Monoclinic CoAu2Sn4 from first principles

This crystal was built from NiAu2Sn4 (C2/m) by replacing Ni by Co.

Method
r2SCAN: meta-GGA DFT (VASP), gave the structure
PBEsol: plane-wave DFT (VASP), relaxed for itself
MACE-MPA-0: machine-learned potential, relaxed for itself

Computing times, on virtual CPUs of a shared Intel Xeon server
Method | k-points | One run
r2SCAN (VASP) | 9×9×9 | not given
r2SCAN (GPAW) | 9×9×9 | 13 min on 8 CPUs
PBEsol (VASP) | 9×9×9 | not given
MACE-MPA-0 | n/a | under 1 s on 1 CPU
PBEsol+DMFT (w2dynamics) | 8×6×8 | not given
One run is the wall time to compute the 7-atom cell from scratch, at fixed geometry with those k-points, plus any analysis of its bands, orbitals and charges, which differs between methods. DMFT's k-points and times are for primitive cells, which can have fewer atoms, and one run covers its bands and all the iterations of its loop.

The properties listed below are for a state with no moment on Co. The density of states is a broadened average over interpolated bands, and can be 20% or more from the value at the Fermi level itself.

Structure
The crystal is monoclinic (C2/m). Its primitive cell in POSCAR format:
CoAu2Sn4
1.0
0 -4.0953 0
-6.4274 2.0476 -0.0888
-2.8973 2.0476 -5.7842
Co Sn Au
1 4 2
Direct
0 0 0
0.8984 0.2433 0.5535
0.1016 0.7567 0.4465
0.6085 0.2653 0.9516
0.3915 0.7347 0.0484
0.7459 0.7508 0.7411
0.2541 0.2492 0.2589

Properties
Property | r2SCAN | PBEsol | MACE-MPA-0
Formation energy (eV/atom) | −0.066 | −0.181 | −0.122
Volume per atom (Å³) | 21.60 | 21.14 | 22.23
Bulk modulus (GPa) | n/a | n/a | 74
Density of states at E_F (states/eV per atom) | 0.44 | 0.46 | n/a

It has no band gap in r2SCAN, and the states at the Fermi level are mainly Co d and Sn p. Dynamical mean-field theory (PBEsol+DMFT in w2dynamics; U = 7.3 eV and J = 0.88 eV on Co d) describes the paramagnet at 600 K. Such results depend on U and J. The paramagnet is a Fermi liquid. It has a mass enhancement of 1.2 and no large unscreened d moment.

Stability
At 0 K, MACE-MPA-0 finds no imaginary vibration in a supercell of 56 atoms.